Relaxed structures: Pt3Ag5

Films of Pt3Ag5 with (110) faces were cut to different thicknesses. Each has the bulk's composition, and bare surfaces. Indices refer to the conventional cell of the ordered crystal (P4/mmm). On the cubic axes of the simpler crystal in which Ag and Pt aren't told apart, (110) is of the type {100}. The in-plane lattice was held at the bulk's, and all atoms relaxed.

Pt3Ag5 (P4/mmm), relaxed in r2SCAN:
{"group": "P4/mmm", "cell": {"a": 2.822, "c": 16.484}, "sites": [["Ag", "1b", 0, 0, 0.5], ["Ag", "2g", 0, 0, 0.2417], ["Ag", "2h", 0.5, 0.5, 0.3704], ["Pt", "1a", 0, 0, 0], ["Pt", "2h", 0.5, 0.5, 0.117]]}

The (110) surface of Pt3Ag5 (P4/mmm), 4.0 Å film, relaxed in r2SCAN:
16
Lattice="16.459 0 0 0 3.9932 0 0 0 14.9815" pbc="T T F"
Ag 6.029 0 6.525
Ag 10.43 0 6.525
Pt 0 1.997 6.466
Ag 3.868 1.997 6.468
Ag 8.229 1.997 6.53
Ag 12.591 1.997 6.468
Pt 1.815 0 6.57
Pt 14.644 0 6.57
Pt 1.815 1.997 8.411
Pt 14.644 1.997 8.411
Pt 0 0 8.515
Ag 3.868 0 8.514
Ag 8.229 0 8.452
Ag 12.591 0 8.514
Ag 6.029 1.997 8.457
Ag 10.43 1.997 8.457

The (110) surface of Pt3Ag5 (P4/mmm), 4.0 Å film, relaxed in PBEsol:
16
Lattice="16.2623 0 0 0 3.9615 0 0 0 14.9815" pbc="T T F"
Ag 5.966 0 6.536
Ag 10.297 0 6.536
Pt 0 1.981 6.477
Ag 3.838 1.981 6.481
Ag 8.131 1.981 6.541
Ag 12.424 1.981 6.481
Pt 1.809 0 6.571
Pt 14.453 0 6.571
Ag 8.131 0 8.44
Pt 1.809 1.981 8.411
Ag 5.966 1.981 8.446
Ag 10.297 1.981 8.446
Pt 14.453 1.981 8.411
Pt 0 0 8.504
Ag 3.838 0 8.501
Ag 12.424 0 8.501

The (110) surface of Pt3Ag5 (P4/mmm), 5.9 Å film, relaxed in r2SCAN:
24
Lattice="16.459 0 0 0 3.9932 0 0 0 16.963" pbc="T T F"
Ag 3.942 1.997 6.415
Ag 12.517 1.997 6.415
Ag 6.112 0 6.457
Ag 10.347 0 6.457
Ag 8.229 1.997 6.471
Pt 1.859 0 6.6
Pt 14.6 0 6.6
Pt 0 1.997 6.607
Pt 0 0 8.481
Ag 4.043 0 8.481
Ag 8.229 0 8.481
Ag 12.416 0 8.481
Pt 2.042 1.997 8.481
Ag 6.095 1.997 8.481
Ag 10.364 1.997 8.481
Pt 14.417 1.997 8.481
Pt 1.859 0 10.363
Pt 14.6 0 10.363
Pt 0 1.997 10.356
Ag 6.112 0 10.506
Ag 10.347 0 10.506
Ag 3.942 1.997 10.548
Ag 8.229 1.997 10.492
Ag 12.517 1.997 10.548

The (110) surface of Pt3Ag5 (P4/mmm), 5.9 Å film, relaxed in PBEsol:
24
Lattice="16.2623 0 0 0 3.9615 0 0 0 16.963" pbc="T T F"
Ag 3.909 1.981 6.44
Ag 12.353 1.981 6.44
Ag 6.041 0 6.483
Ag 10.221 0 6.483
Ag 8.131 1.981 6.498
Pt 1.854 0 6.602
Pt 14.408 0 6.602
Pt 0 1.981 6.608
Pt 0 0 8.481
Ag 3.998 0 8.481
Ag 8.131 0 8.481
Ag 12.264 0 8.481
Pt 2.012 1.981 8.481
Ag 6.026 1.981 8.481
Ag 10.237 1.981 8.481
Pt 14.25 1.981 8.481
Pt 1.854 0 10.361
Pt 14.408 0 10.361
Pt 0 1.981 10.355
Ag 6.041 0 10.48
Ag 10.221 0 10.48
Ag 3.909 1.981 10.523
Ag 8.131 1.981 10.465
Ag 12.353 1.981 10.523

The (110) surface of Pt3Ag5 (P4/mmm), 7.9 Å film, relaxed in r2SCAN:
32
Lattice="16.459 0 0 0 3.9932 0 0 0 18.9445" pbc="T T F"
Ag 6.075 0 6.407
Ag 10.384 0 6.407
Ag 3.892 1.997 6.393
Ag 8.229 1.997 6.418
Ag 12.567 1.997 6.393
Pt 0 1.997 6.634
Pt 1.855 0 6.655
Pt 14.604 0 6.655
Ag 4.078 0 8.433
Ag 8.229 0 8.429
Ag 12.381 0 8.433
Ag 6.131 1.997 8.419
Ag 10.328 1.997 8.419
Pt 2.03 1.997 8.517
Pt 14.429 1.997 8.517
Pt 0 0 8.567
Pt 2.03 0 10.427
Pt 14.429 0 10.427
Pt 0 1.997 10.378
Ag 6.131 0 10.525
Ag 10.328 0 10.525
Ag 4.078 1.997 10.512
Ag 8.229 1.997 10.516
Ag 12.381 1.997 10.512
Pt 0 0 12.311
Pt 1.855 1.997 12.29
Pt 14.604 1.997 12.29
Ag 8.229 0 12.526
Ag 6.075 1.997 12.538
Ag 10.384 1.997 12.538
Ag 3.892 0 12.552
Ag 12.567 0 12.552

The (110) surface of Pt3Ag5 (P4/mmm), 7.9 Å film, relaxed in PBEsol:
32
Lattice="16.2623 0 0 0 3.9615 0 0 0 18.9445" pbc="T T F"
Ag 6.014 0 6.449
Ag 10.248 0 6.449
Ag 3.871 1.981 6.432
Ag 12.392 1.981 6.432
Ag 8.131 1.981 6.46
Pt 0 1.981 6.639
Pt 1.852 0 6.658
Pt 14.41 0 6.658
Ag 4.031 0 8.448
Ag 8.131 0 8.443
Ag 12.231 0 8.448
Ag 6.061 1.981 8.436
Ag 10.201 1.981 8.436
Pt 2.002 1.981 8.517
Pt 14.26 1.981 8.517
Pt 0 0 8.562
Pt 2.002 0 10.428
Pt 14.26 0 10.428
Pt 0 1.981 10.383
Ag 6.061 0 10.508
Ag 10.201 0 10.508
Ag 4.031 1.981 10.497
Ag 8.131 1.981 10.501
Ag 12.231 1.981 10.497
Pt 0 0 12.305
Pt 1.852 1.981 12.287
Pt 14.41 1.981 12.287
Ag 3.871 0 12.512
Ag 8.131 0 12.484
Ag 12.392 0 12.512
Ag 6.014 1.981 12.495
Ag 10.248 1.981 12.495

The (110) surface of Pt3Ag5 (P4/mmm), 9.9 Å film, relaxed in r2SCAN:
40
Lattice="16.459 0 0 0 3.9932 0 0 0 20.926" pbc="T T F"
Ag 6.081 0 6.337
Ag 10.378 0 6.337
Ag 8.229 1.997 6.325
Ag 3.872 1.997 6.374
Ag 12.587 1.997 6.374
Pt 1.84 0 6.691
Pt 14.619 0 6.691
Pt 0 1.997 6.68
Ag 8.229 0 8.332
Ag 6.143 1.997 8.348
Ag 10.316 1.997 8.348
Ag 4.086 0 8.412
Ag 12.373 0 8.412
Pt 2.041 1.997 8.55
Pt 14.418 1.997 8.55
Pt 0 0 8.631
Pt 2.032 0 10.463
Ag 6.197 0 10.463
Ag 10.262 0 10.463
Pt 14.427 0 10.463
Pt 0 1.997 10.463
Ag 4.136 1.997 10.463
Ag 8.229 1.997 10.463
Ag 12.323 1.997 10.463
Pt 0 0 12.295
Pt 2.041 1.997 12.376
Pt 14.418 1.997 12.376
Ag 4.086 0 12.514
Ag 12.373 0 12.514
Ag 8.229 0 12.594
Ag 6.143 1.997 12.578
Ag 10.316 1.997 12.578
Pt 1.84 0 14.235
Pt 14.619 0 14.235
Pt 0 1.997 14.246
Ag 6.081 0 14.589
Ag 10.378 0 14.589
Ag 3.872 1.997 14.552
Ag 8.229 1.997 14.601
Ag 12.587 1.997 14.552

The (110) surface of Pt3Ag5 (P4/mmm), 9.9 Å film, relaxed in PBEsol:
40
Lattice="16.2623 0 0 0 3.9615 0 0 0 20.926" pbc="T T F"
Ag 6.019 0 6.392
Ag 10.243 0 6.392
Ag 3.857 1.981 6.423
Ag 8.131 1.981 6.382
Ag 12.405 1.981 6.423
Pt 1.841 0 6.7
Pt 14.421 0 6.7
Pt 0 1.981 6.692
Ag 4.043 0 8.437
Ag 8.131 0 8.367
Ag 12.219 0 8.437
Ag 6.075 1.981 8.38
Ag 10.188 1.981 8.38
Pt 0 0 8.625
Pt 2.015 1.981 8.556
Pt 14.248 1.981 8.556
Pt 2.012 0 10.463
Ag 6.121 0 10.463
Ag 10.141 0 10.463
Pt 14.251 0 10.463
Pt 0 1.981 10.463
Ag 4.087 1.981 10.463
Ag 8.131 1.981 10.463
Ag 12.175 1.981 10.463
Pt 0 0 12.301
Pt 2.015 1.981 12.37
Pt 14.248 1.981 12.37
Ag 4.043 0 12.489
Ag 12.219 0 12.489
Ag 6.075 1.981 12.546
Ag 10.188 1.981 12.546
Ag 8.131 0 12.559
Pt 1.841 0 14.226
Pt 14.421 0 14.226
Pt 0 1.981 14.234
Ag 6.019 0 14.534
Ag 10.243 0 14.534
Ag 3.857 1.981 14.503
Ag 8.131 1.981 14.544
Ag 12.405 1.981 14.503
